InGa2AlSb4 (I-4)

The starting structure is that of InSb (F-43m), with 1/2 of the In replaced by Ga and 1/4 of the In replaced by Al in one ordered arrangement.

r2SCAN: meta-GGA DFT (our DFT code), gave the structure
HSE06: hybrid DFT (our DFT code), at the r2SCAN geometry

Computing times, on virtual CPUs of a shared AMD EPYC server
Method | k-points | One run
r2SCAN (our DFT code) | 6×6×6 | 90 s on 1 CPU
r2SCAN+rVV10 (VASP) | 6×6×6 | not given
MS-B86bl (VASP) | 6×6×6 | not given
DD-RSH-CAM (VASP) | 3×3×3 | not given
HSE06 (our DFT code) | 3×3×3 | 1.8 min on 1 CPU
One run is the wall time to compute the 8-atom cell from scratch, at fixed geometry with those k-points, plus any analysis of its bands, orbitals and charges, which differs between methods. One run of DD-RSH-CAM (VASP) leaves out the run for its permittivity. Semilocal runs correct the energies, forces and stresses of HSE06 (our DFT code) for a coarse k-mesh, and a single run's time leaves them out.

Spin-orbit coupling is left out of the properties listed below, though the crystal holds Sb. For the thermal conductivity, force constants were fitted to randomly displaced supercells, with k-meshes of their own, for the phonons' Boltzmann equation with three-phonon, four-phonon and isotope scattering. The crystal is perfect, ordered and at its 0 K volume, and conduction and scattering by electrons are left out. With r2SCAN or PBEsol, half of about 90 measured crystals came within a fifth and nine in ten within a factor of 2, not counting the softest and most anharmonic, for which no value is given. A random alloy can conduct several times less than an ordered one, and tens of times less if its masses differ widely. A learned potential lacks long-range dipole forces, and is typically 10 to 25% from DFT. The HSE06 k-mesh is coarse, which can put its gap about 0.05 eV off.

data_InGa2AlSb4
_symmetry_space_group_name_H-M 'I-4'
_symmetry_Int_Tables_number 82
_cell_length_a 6.253
_cell_length_b 6.253
_cell_length_c 12.471
_cell_angle_alpha 90
_cell_angle_beta 90
_cell_angle_gamma 90
loop_
_atom_site_label
_atom_site_fract_x
_atom_site_fract_y
_atom_site_fract_z
Al1 0.5 0 0.25
Ga1 0 0 0
Ga2 0 0.5 0.25
In1 0 0 0.5
Sb1 0.2603 0.2623 0.371

Property | Method and value
Band gap (eV) | r2SCAN gives 0.68, HSE06 gives 0.97
Formation energy (eV/atom) | r2SCAN gives −0.238
Volume per atom (Å³) | r2SCAN gives 30.47
Mean lattice thermal conductivity at 300 K (W/(m K)) | r2SCAN gives 18.4

In r2SCAN the gap is direct; the valence edge is mainly Sb p; the conduction edge is mainly Sb s and Ga s. OptB88-vdW in the program VASP disagrees on the band gap, giving 0.10 eV. PBEsol in our DFT code disagrees on the band gap, giving 0.26 eV.

At 0 K, r2SCAN finds no imaginary vibration at the zone centre.